Relaxed structures: Sr2Cu2CoO2Se2

Films of Sr2Cu2CoO2Se2 with (100) faces were cut to different thicknesses. Each has the bulk's composition, and bare surfaces. The in-plane lattice was held at the bulk's, and all atoms relaxed.

The (100) surface of Sr2Cu2CoO2Se2 (I4/mmm), 3.9 Å film, spin-polarized, relaxed in PBEsol:
18
Lattice="3.8784 0.0001 0 -0.0004 19.1499 0 0 0 14.9397" pbc="T T F"
O 0 9.575 3.778
Co 1.939 9.575 3.863
Sr 0 7.928 5.605
Sr 0 11.222 5.605
Se 1.939 5.486 5.715
Se 1.939 13.663 5.715
O 1.939 9.575 5.831
Cu 0 4.934 6.83
Cu 0 14.216 6.83
Cu 1.939 4.641 8.11
Cu 1.939 14.509 8.11
O 0 0 9.108
Se 0 4.088 9.224
Se 0 15.061 9.224
Sr 1.939 1.647 9.334
Sr 1.939 17.503 9.334
Co 0 0 11.077
O 1.939 0 11.161

The (100) surface of Sr2Cu2CoO2Se2 (I4/mmm), 5.8 Å film, spin-polarized, relaxed in PBEsol:
27
Lattice="3.8784 0.0001 0 -0.0004 19.1499 0 0 0 16.8789" pbc="T T F"
Se 1.939 5.776 6.174
Se 1.939 13.374 6.174
O 0 0 6.342
Sr 1.939 1.629 6.54
O 0 9.575 6.548
Sr 1.939 17.521 6.54
Co 1.939 9.575 6.597
Cu 0 4.759 6.968
Cu 0 14.391 6.968
Co 0 0 8.439
O 1.939 0 8.439
Se 0 2.836 8.439
Cu 1.939 5.228 8.439
Sr 0 7.855 8.439
O 1.939 9.575 8.439
Sr 0 11.295 8.439
Cu 1.939 13.921 8.439
Se -0.001 16.313 8.439
Cu 0 4.759 9.91
Cu 0 14.391 9.91
Sr 1.939 1.629 10.339
O 0 9.575 10.33
Co 1.939 9.575 10.282
Sr 1.939 17.521 10.339
O 0 0 10.537
Se 1.939 5.776 10.705
Se 1.939 13.374 10.705

The (100) surface of Sr2Cu2CoO2Se2 (I4/mmm), 7.8 Å film, spin-polarized, relaxed in PBEsol:
36
Lattice="3.8784 0.0001 0 -0.0004 19.1499 0 0 0 18.818" pbc="T T F"
O 0 9.575 6.084
Se 1.939 5.53 6.173
Co 1.939 9.575 6.194
Se 1.939 13.62 6.173
O 0 0 6.858
Sr 1.939 1.642 6.978
Cu 0 4.613 7.027
Cu -0.001 14.536 7.027
Sr 1.939 17.508 6.978
Sr 0 7.81 7.831
Sr 0 11.339 7.831
O 1.939 9.575 8.08
Cu 1.939 4.668 8.557
Cu 1.939 14.482 8.557
O 1.939 0 8.829
Se 0 2.983 8.818
Se -0.001 16.167 8.818
Co 0 0 8.862
Se 1.939 6.592 10
O 0 9.575 9.989
Co 1.939 9.575 9.956
Se 1.939 12.558 10
Cu 0 4.907 10.261
Cu -0.001 14.243 10.261
O 0 0 10.739
Sr 1.939 1.764 10.987
Sr 1.939 17.385 10.987
Cu 1.939 4.961 11.791
Sr 0 7.933 11.84
Sr 0 11.216 11.84
Cu 1.939 14.188 11.791
O 1.939 9.575 11.96
Co 0 0 12.624
Se 0 4.045 12.645
Se -0.001 15.105 12.645
O 1.939 0 12.734
